Relaxed structures: Sr2NiCuP2

One point defect at a time was put into Sr2NiCuP2: P vacancy (next to 3 Cu); P interstitial. The perfect cell has 24 atoms. Its lattice was held, and the atoms relaxed.

Sr2NiCuP2 (P-6m2), relaxed in r2SCAN+SOC:
{"group": "P-6m2", "cell": {"a": 3.988, "c": 8.82}, "sites": [["Cu", "1f", "2/3", "1/3", 0.5], ["Ni", "1c", "1/3", "2/3", 0], ["P", "1d", "1/3", "2/3", 0.5], ["P", "1e", "2/3", "1/3", 0], ["Sr", "2g", 0, 0, 0.2466]]}

A neutral P vacancy (next to 3 Cu) in Sr2NiCuP2 (P-6m2), 24-atom cell, relaxed in r2SCAN:
{"group": "P-6m2", "cell": {"a": 7.98, "c": 8.813}, "sites": [["Cu", "1f", "2/3", "1/3", 0.5], ["Cu", "3k", 0.1895, 0.379, 0.5], ["Ni", "1a", 0, 0, 0], ["Ni", "3j", 0.5009, 0.0017, 0], ["P", "1e", "2/3", "1/3", 0], ["P", "3j", 0.1653, 0.3307, 0], ["P", "3k", 0.5051, 0.0102, 0.5], ["Sr", "2h", "1/3", "2/3", 0.2298], ["Sr", "6n", 0.3344, 0.1672, 0.2426]]}

A neutral P vacancy (next to 3 Cu) in Sr2NiCuP2 (P-6m2), 24-atom cell, relaxed in PBEsol:
{"group": "P-6m2", "cell": {"a": 7.905, "c": 8.727}, "sites": [["Cu", "1f", "2/3", "1/3", 0.5], ["Cu", "3k", 0.1868, 0.3736, 0.5], ["Ni", "1a", 0, 0, 0], ["Ni", "3j", 0.5006, 0.0013, 0], ["P", "1e", "2/3", "1/3", 0], ["P", "3j", 0.1656, 0.3312, 0], ["P", "3k", 0.5051, 0.0101, 0.5], ["Sr", "2h", "1/3", "2/3", 0.2318], ["Sr", "6n", 0.3345, 0.1672, 0.2428]]}

A neutral P vacancy (next to 3 Cu) in Sr2NiCuP2 (P-6m2), 24-atom cell, relaxed in r2SCAN+SOC:
{"group": "P-6m2", "cell": {"a": 7.976, "c": 8.82}, "sites": [["Cu", "1f", "2/3", "1/3", 0.5], ["Cu", "3k", 0.1888, 0.3775, 0.5], ["Ni", "1a", 0, 0, 0], ["Ni", "3j", 0.5009, 0.0017, 0], ["P", "1e", "2/3", "1/3", 0], ["P", "3j", 0.1654, 0.3309, 0], ["P", "3k", 0.505, 0.0099, 0.5], ["Sr", "2h", "1/3", "2/3", 0.2308], ["Sr", "6n", 0.3342, 0.1671, 0.2433]]}

A neutral P interstitial in Sr2NiCuP2 (P-6m2), 24-atom cell, relaxed in r2SCAN:
25
Lattice="7.9798 0 0 -3.9899 6.9107 0 0 0 8.8128" pbc="T T T"
P 5.989 0.93 0.036
P 1.684 1.271 0.04
Ni -0.16 2.336 0.04
P 0.142 4.624 0.044
Ni 2.318 5.512 0.04
Ni -1.522 6.191 0.1
P 3.573 3.625 0.292
Sr 5.906 3.483 2.115
Sr 7.916 0 2.292
Sr 0.039 6.866 2.35
Sr 1.771 3.392 2.422
Cu 1.933 1.127 4.447
Cu 5.894 1.17 4.425
P -0.118 2.312 4.447
Cu 3.942 4.575 4.447
P -2.073 5.733 4.426
P 1.946 5.727 4.447
P 3.921 2.294 4.468
Cu -0.113 4.587 4.469
Sr 7.871 0.135 6.472
Sr 0.006 6.809 6.544
Sr 1.911 3.421 6.601
Sr 5.87 3.42 6.778
P 4.58 5.37 8.602
Ni 3.8 1.588 8.793

A neutral P interstitial in Sr2NiCuP2 (P-6m2), 24-atom cell, relaxed in PBEsol:
25
Lattice="7.9045 0 0 -3.9523 6.8455 0 0 0 8.7267" pbc="T T T"
P 5.936 0.914 0.04
P 1.663 1.262 0.04
Ni -0.171 2.321 0.04
P 0.149 4.581 0.04
Ni 2.289 5.465 0.04
Ni -1.487 6.126 0.104
P 3.533 3.585 0.304
Sr 5.853 3.451 2.093
Sr 0.039 6.805 2.335
Sr 3.89 6.838 2.268
Sr 1.746 3.364 2.401
Cu 1.908 1.121 4.403
Cu 5.837 1.156 4.377
P -0.118 2.29 4.403
P 3.882 2.274 4.422
Cu -0.11 4.546 4.429
Cu 3.904 4.532 4.403
P -2.056 5.681 4.385
P 1.929 5.673 4.403
Sr 7.789 0.139 6.406
Sr 1.9 3.391 6.538
Sr 0.003 6.743 6.472
Sr 5.815 3.385 6.714
P 4.539 5.327 8.503
Ni 3.78 1.559 8.702

A neutral P interstitial in Sr2NiCuP2 (P-6m2), 24-atom cell, relaxed in r2SCAN+SOC:
25
Lattice="7.9759 0 0 -3.988 6.9073 0 0 0 8.8204" pbc="T T T"
P 5.988 0.926 0.039
P 1.685 1.27 0.04
Ni -0.154 2.331 0.04
P 0.146 4.622 0.042
Ni 2.319 5.508 0.04
Ni -1.519 6.19 0.105
P 3.568 3.62 0.275
Sr 5.899 3.483 2.114
Sr 7.91 0.008 2.3
Sr 1.774 3.393 2.423
Sr 0.041 6.862 2.351
Cu 5.89 1.17 4.43
P -2.073 5.731 4.431
Cu 1.932 1.127 4.451
P -0.119 2.311 4.451
P 3.918 2.293 4.47
Cu -0.115 4.585 4.472
Cu 3.939 4.573 4.451
P 1.945 5.725 4.451
Sr 7.866 0.131 6.479
Sr 1.902 3.417 6.601
Sr 0.008 6.804 6.55
Sr 5.863 3.42 6.787
P 4.579 5.371 8.627
Ni 3.798 1.584 8.796
